Relaxed structures: YMn2Ge2

In YMn2Ge2, a fraction x of the Mn atoms was replaced by Fe. Every composition used one cell of 10 atoms with 4 of these sites, and the atoms and the lattice relaxed.

YMn2Ge2 (Fmmm), spin-polarized, relaxed in PBEsol (Quantum ESPRESSO):
{"group": "Fmmm", "cell": {"a": 5.491, "b": 5.494, "c": 10.692}, "sites": [["Ge", "8i", 0, 0, 0.3806], ["Mn", "8f", 0.25, 0.25, 0.25], ["Y", "4a", 0, 0, 0]]}

YMnFeGe2 (F222), spin-polarized, relaxed in PBEsol (Quantum ESPRESSO):
{"group": "F222", "cell": {"a": 5.49, "b": 5.492, "c": 10.494}, "sites": [["Fe", "4c", 0.25, 0.25, 0.25], ["Ge", "8g", 0, 0, 0.3785], ["Mn", "4d", 0.25, 0.25, 0.75], ["Y", "4a", 0, 0, 0]]}

YFe2Ge2 (I4/mmm), spin-polarized, relaxed in PBEsol (Quantum ESPRESSO):
{"group": "I4/mmm", "cell": {"a": 3.94, "c": 9.964}, "sites": [["Fe", "4d", 0, 0.5, 0.25], ["Ge", "4e", 0, 0, 0.371], ["Y", "2a", 0, 0, 0]]}
